Relaxed structures: MnGe

In MnGe, every Ge atom was replaced by Ga, Sn or Pb. Each began in the structure of MnGe, and the atoms and the lattice relaxed within its symmetry.

MnGe (P213), spin-polarized, relaxed in r2SCAN:
{"group": "P2_13", "cell": {"a": 4.8}, "sites": [["Ge", "4a", 0.1576, 0.8424, 0.3424], ["Mn", "4a", 0.1379, 0.6379, 0.8621]]}

MnGe (P213), spin-polarized, relaxed in HSE06 (doubtful):
{"group": "P2_13", "cell": {"a": 5.114}, "sites": [["Ge", "4a", 0.1561, 0.8439, 0.3439], ["Mn", "4a", 0.1441, 0.6441, 0.8559]]}

MnGe (P213), spin-polarized, relaxed in HISS (doubtful):
{"group": "P2_13", "cell": {"a": 5.159}, "sites": [["Ge", "4a", 0.1558, 0.8442, 0.3442], ["Mn", "4a", 0.145, 0.645, 0.855]]}

MnGa (P213), spin-polarized, relaxed in r2SCAN:
{"group": "P2_13", "cell": {"a": 4.876}, "sites": [["Ga", "4a", 0.1562, 0.8438, 0.3438], ["Mn", "4a", 0.1493, 0.6493, 0.8507]]}

MnGa (P213), spin-polarized, relaxed in PBEsol:
{"group": "P2_13", "cell": {"a": 4.7}, "sites": [["Ga", "4a", 0.1557, 0.8443, 0.3443], ["Mn", "4a", 0.1445, 0.6445, 0.8555]]}

MnGa (P213), spin-polarized, relaxed in HISS (doubtful):
{"group": "P2_13", "cell": {"a": 5.171}, "sites": [["Ga", "4a", 0.1523, 0.8477, 0.3477], ["Mn", "4a", 0.1474, 0.6474, 0.8526]]}

MnSn (P213), spin-polarized, relaxed in r2SCAN:
{"group": "P2_13", "cell": {"a": 5.381}, "sites": [["Mn", "4a", 0.1439, 0.6439, 0.8561], ["Sn", "4a", 0.1576, 0.8424, 0.3424]]}

MnSn (P213), spin-polarized, relaxed in HISS:
{"group": "P2_13", "cell": {"a": 5.584}, "sites": [["Mn", "4a", 0.1456, 0.6456, 0.8544], ["Sn", "4a", 0.1558, 0.8442, 0.3442]]}

MnPb (P213), spin-polarized, unstable to distortion according to a learned potential, relaxed in r2SCAN:
{"group": "P2_13", "cell": {"a": 5.633}, "sites": [["Mn", "4a", 0.1462, 0.6462, 0.8538], ["Pb", "4a", 0.1587, 0.8413, 0.3413]]}

MnPb (P213), spin-polarized, unstable to distortion according to a learned potential, relaxed in HSE06:
{"group": "P2_13", "cell": {"a": 5.754}, "sites": [["Mn", "4a", 0.1467, 0.6467, 0.8533], ["Pb", "4a", 0.1561, 0.8439, 0.3439]]}

MnPb (P213), spin-polarized, unstable to distortion according to a learned potential, relaxed in HISS:
{"group": "P2_13", "cell": {"a": 5.789}, "sites": [["Mn", "4a", 0.1465, 0.6465, 0.8535], ["Pb", "4a", 0.1553, 0.8447, 0.3447]]}

MnSn (P213), held on the lattice of MnGe, spin-polarized, relaxed in r2SCAN:
{"group": "P2_13", "cell": {"a": 4.8}, "sites": [["Mn", "4a", 0.1433, 0.6433, 0.8567], ["Sn", "4a", 0.1566, 0.8434, 0.3434]]}

MnSn (P213), held on the lattice of MnGe, spin-polarized, relaxed in HISS (doubtful):
{"group": "P2_13", "cell": {"a": 5.158}, "sites": [["Mn", "4a", 0.1459, 0.6459, 0.8541], ["Sn", "4a", 0.1561, 0.8439, 0.3439]]}
